Monoclinic LaBiO3 from first principles

The starting structure is a calculated one from the Alexandria database (agm005728482).

Method
PBEsol: plane-wave DFT (our DFT code), gave the structure
HSE06: hybrid DFT (VASP), at the PBEsol geometry
HISS+SOC: hybrid DFT (our DFT code), at the PBEsol geometry
MACE-MPA-0: machine-learned potential, relaxed for itself

Computing times, on virtual CPUs of a shared Intel Xeon server
Method | k-points | One run
PBEsol (our DFT code) | 3×4×3 | 63 s on 1 CPU
r2SCAN (our DFT code) | 3×4×3 | 67 s on 1 CPU
TASK (VASP) | 3×4×3 | not given
HISS+SOC (our DFT code) | 2×2×2 | 4.5 min on 4 CPUs
HSE06 (VASP) | 2×2×2 | not given
MACE-MPA-0 | n/a | under 1 s on 1 CPU
One run is the wall time to compute the 20-atom cell from scratch, at fixed geometry with those k-points, plus any analysis of its bands, orbitals and charges, which differs between methods.

HISS is a doubly range-separated hybrid on PBE, with exact exchange only at middle range.

Structure
Monoclinic, P21/c (No. 14), with a = 6.964 Å, b = 6.327 Å, c = 7.711 Å, β = 99.1°
O 4e (0.046, 0.155, 0.144), 4e (0.693, 0.386, 0.038), 4e (0.493, 0.436, 0.316)
La 4e (0.143, 0.808, 0.162)
Bi 4e (0.401, 0.269, 0.058)

La has 6 O at 2.29 to 2.64 Å; Bi has 6 O at 2.20 to 2.75 Å.

Properties
Band gap (eV): PBEsol gives 1.90, HSE06 gives 2.85, HISS+SOC gives 2.88
Formation energy (eV/atom): PBEsol gives −2.288, MACE-MPA-0 gives −2.429
Volume per atom (Å³): PBEsol gives 16.78, MACE-MPA-0 gives 18.25
Bulk modulus (GPa): PBEsol gives 62, MACE-MPA-0 gives 43
Harmonic-mean electron mass (m_e): PBEsol gives 0.780
Shear modulus (GPa): PBEsol gives 28, MACE-MPA-0 gives 24
Debye temperature from elasticity (K): PBEsol gives 247, MACE-MPA-0 gives 231
Highest TO phonon at Γ (cm⁻¹): PBEsol gives 528, MACE-MPA-0 gives 513

In PBEsol the gap is direct; the valence edge is mainly O p.

Stability
At 0 K, PBEsol finds no imaginary vibration at the zone centre.